Relaxed structures: Hg3S2Se

One point defect at a time was put into Hg3S2Se: Se vacancy; Hg vacancy (next to 2 S and 2 Se); Hg vacancy (next to 3 S and 1 Se). The perfect cell has 36 atoms. Its lattice was held, and the atoms relaxed.

A neutral Se vacancy in Hg3S2Se (Cm), 36-atom cell, relaxed in r2SCAN:
35
Lattice="0 -7.3611 -6.946 -6.3802 3.6805 -6.946 6.3802 3.6805 -6.946" pbc="T T T"
Se 0 -1.332 -18.065
Hg 0 1.196 -17.238
S -2.17 -2.528 -14.632
S 2.17 -2.528 -14.632
Se 0 1.321 -14.543
Hg 0 -1.296 -14.431
Hg -2.413 2.501 -13.834
Hg 2.413 2.501 -13.834
Hg 0 6.073 -13.817
Hg -4.181 -1.15 -13.589
Hg 4.181 -1.15 -13.589
S -2.03 -4.821 -11.252
S 2.03 -4.821 -11.252
S -2.328 2.518 -11.191
S 2.328 2.518 -11.191
S -3.979 -1.415 -11.068
S 3.979 -1.415 -11.068
Hg 0 2.169 -10.786
Hg -1.37 -2.211 -10.534
Hg 1.37 -2.211 -10.534
Hg -4.287 0.929 -10.209
Hg 4.287 0.929 -10.209
Hg -2.404 5.022 -10.245
Hg 2.404 5.022 -10.245
Se 0 1.053 -8.037
S -2.097 -2.56 -7.805
S 2.097 -2.56 -7.805
S -4.222 1.23 -7.665
S 4.222 1.23 -7.665
Se 0 -6.104 -7.625
Hg 0 -1.441 -6.829
Hg -1.963 2.306 -6.847
Hg 1.963 2.306 -6.847
Se 0 -1.32 -4.169
Hg 0 1.286 -3.351

A neutral Se vacancy in Hg3S2Se (Cm), 36-atom cell, relaxed in PBEsol:
35
Lattice="0 -7.299 -6.8808 -6.3248 3.6494 -6.8807 6.3248 3.6494 -6.8807" pbc="T T T"
Se 0 -1.256 -17.927
Hg 0 1.313 -17.178
S -2.173 -2.487 -14.541
S 2.173 -2.487 -14.541
Se 0 1.288 -14.478
Hg 0 -1.312 -14.348
Hg -2.295 2.469 -13.684
Hg 2.295 2.469 -13.684
Hg 0 6.012 -13.729
Hg -4.154 -1.148 -13.493
Hg 4.154 -1.148 -13.493
S -2.037 -4.777 -11.12
S 2.037 -4.777 -11.12
S -2.244 2.476 -11.094
S 2.244 2.476 -11.094
S -3.958 -1.372 -10.983
S 3.958 -1.372 -10.983
Hg -1.376 -2.261 -10.359
Hg 1.376 -2.261 -10.359
Hg 0 1.93 -10.293
Hg -4.182 0.989 -10.159
Hg 4.182 0.989 -10.159
Hg -2.309 4.929 -10.244
Hg 2.309 4.929 -10.244
Se 0 1.062 -7.78
S -2.108 -2.508 -7.719
S 2.108 -2.508 -7.719
Se 0 -6.047 -7.585
S -4.183 1.213 -7.612
S 4.183 1.213 -7.612
Hg -2.04 2.384 -6.771
Hg 2.04 2.384 -6.771
Hg 0 -1.544 -6.732
Se 0 -1.301 -4.116
Hg 0 1.279 -3.371

A neutral Hg vacancy (next to 2 S and 2 Se) in Hg3S2Se (Cm), 36-atom cell, relaxed in r2SCAN:
35
Lattice="0 -7.3611 -6.946 -6.3802 3.6805 -6.946 6.3802 3.6805 -6.946" pbc="T T T"
Se 0 -1.241 -18.106
Hg 0 1.379 -17.423
S -2.157 -2.472 -14.707
S 2.157 -2.472 -14.707
Se 0 1.278 -14.707
Hg 0 -1.289 -13.916
Hg -4.156 -1.084 -13.811
Hg 4.156 -1.084 -13.811
Hg -2.266 2.427 -13.797
Hg 2.266 2.427 -13.797
Hg 0 6.054 -13.831
S -2.107 -4.878 -11.213
S 2.107 -4.878 -11.213
S -4.2 -1.197 -11.209
Se 0 -1.249 -11.241
S 4.2 -1.197 -11.209
S -2.147 2.431 -11.196
S 2.147 2.431 -11.196
Hg -2.255 4.85 -10.377
Hg 2.255 4.85 -10.377
Hg -4.358 1.281 -10.276
Hg 0 1.3 -10.25
Hg 4.358 1.281 -10.276
Hg -2.178 -2.486 -10.175
Hg 2.178 -2.486 -10.175
Se 0 -6.108 -7.709
S -2.038 -2.397 -7.68
S 2.038 -2.397 -7.68
S -4.228 1.221 -7.709
S 4.228 1.221 -7.709
Se 0 1.013 -7.647
Hg -2.048 2.466 -6.884
Hg 2.048 2.466 -6.884
Se 0 -1.264 -4.554
Hg 0 1.111 -3.439

A neutral Hg vacancy (next to 2 S and 2 Se) in Hg3S2Se (Cm), 36-atom cell, relaxed in PBEsol:
35
Lattice="0 -7.299 -6.8808 -6.3248 3.6494 -6.8807 6.3248 3.6494 -6.8807" pbc="T T T"
Se 0 -1.23 -17.94
Hg 0 1.361 -17.246
S -2.139 -2.455 -14.56
S 2.139 -2.455 -14.56
Se 0 1.261 -14.562
Hg 0 -1.287 -13.775
Hg -4.126 -1.081 -13.683
Hg 4.126 -1.081 -13.683
Hg -2.242 2.415 -13.668
Hg 2.242 2.415 -13.668
Hg 0 6.001 -13.713
S -2.095 -4.836 -11.105
S 2.095 -4.836 -11.105
S -4.167 -1.186 -11.104
Se 0 -1.238 -11.122
S 4.167 -1.186 -11.104
S -2.125 2.415 -11.09
S 2.125 2.415 -11.09
Hg -2.228 4.812 -10.262
Hg 2.228 4.812 -10.262
Hg -4.309 1.269 -10.203
Hg 4.309 1.269 -10.203
Hg -2.166 -2.464 -10.08
Hg 2.166 -2.464 -10.08
Hg 0 1.29 -10.15
Se 0 -6.058 -7.647
S -2.015 -2.371 -7.6
S 2.015 -2.371 -7.6
Se 0 0.992 -7.56
S -4.193 1.209 -7.648
S 4.193 1.209 -7.648
Hg -2.046 2.436 -6.815
Hg 2.046 2.436 -6.815
Se 0 -1.247 -4.536
Hg 0 1.117 -3.428

A neutral Hg vacancy (next to 3 S and 1 Se) in Hg3S2Se (Cm), 36-atom cell, relaxed in r2SCAN:
35
Lattice="0 -7.3611 -6.946 -6.3802 3.6805 -6.946 6.3802 3.6805 -6.946" pbc="T T T"
Se 0.008 -1.25 -18.14
Hg -0.089 1.363 -17.394
S -2.152 -2.453 -14.675
S 2.148 -2.463 -14.673
Se -0.013 1.251 -14.684
Hg -0.021 6.063 -13.872
Hg -0.025 -1.288 -13.752
Hg -4.195 -1.061 -13.793
Hg -2.31 2.43 -13.788
Hg 2.205 2.468 -13.778
Hg 4.205 -1.175 -13.681
S -2.145 -4.887 -11.202
S 2.146 -4.755 -11.173
S 4.117 -1.296 -11.176
S -4.23 -1.226 -11.201
S -2.139 2.48 -11.198
S 2.133 2.454 -11.202
Se 0.221 -1.368 -11.138
Hg -0.041 1.159 -10.481
Hg -2.07 -2.391 -10.376
Hg 4.163 1.065 -10.34
Hg -4.214 1.208 -10.332
Hg -2.287 4.943 -10.331
Hg 2.212 4.856 -10.266
S 2.145 -2.464 -7.89
S -2.131 -2.465 -7.753
Se 0.009 1.236 -7.757
Se 0.004 -6.105 -7.747
S -4.236 1.215 -7.736
S 4.222 1.206 -7.74
Hg 0.1 -1.366 -6.944
Hg -2.169 2.489 -6.835
Hg 2.19 2.478 -6.732
Se -0.04 -1.233 -4.254
Hg 0.09 1.37 -3.511

A neutral Hg vacancy (next to 3 S and 1 Se) in Hg3S2Se (Cm), 36-atom cell, relaxed in PBEsol:
35
Lattice="0 -7.299 -6.8808 -6.3248 3.6494 -6.8807 6.3248 3.6494 -6.8807" pbc="T T T"
Se 0.002 -1.234 -17.968
Hg -0.085 1.358 -17.23
S -2.132 -2.429 -14.538
S 2.13 -2.444 -14.533
Se -0.015 1.234 -14.543
Hg -4.158 -1.056 -13.667
Hg -2.287 2.41 -13.663
Hg -0.023 6.009 -13.746
Hg -0.019 -1.286 -13.619
Hg 4.165 -1.165 -13.553
Hg 2.182 2.449 -13.65
S -2.126 -4.844 -11.096
S 2.127 -4.705 -11.062
S 4.07 -1.284 -11.064
S -4.193 -1.216 -11.098
S 2.116 2.435 -11.095
S -2.118 2.455 -11.096
Se 0.232 -1.366 -11.02
Hg -0.033 1.153 -10.38
Hg -2.057 -2.376 -10.276
Hg 4.135 1.067 -10.246
Hg -4.17 1.193 -10.233
Hg 2.187 4.82 -10.175
Hg -2.268 4.89 -10.238
S 2.125 -2.443 -7.829
Se 0.002 -6.052 -7.673
S -2.113 -2.445 -7.678
S -4.2 1.205 -7.662
Se 0.007 1.226 -7.681
S 4.183 1.194 -7.667
Hg 0.095 -1.353 -6.884
Hg -2.156 2.474 -6.771
Hg 2.171 2.456 -6.67
Se -0.034 -1.222 -4.216
Hg 0.086 1.355 -3.478
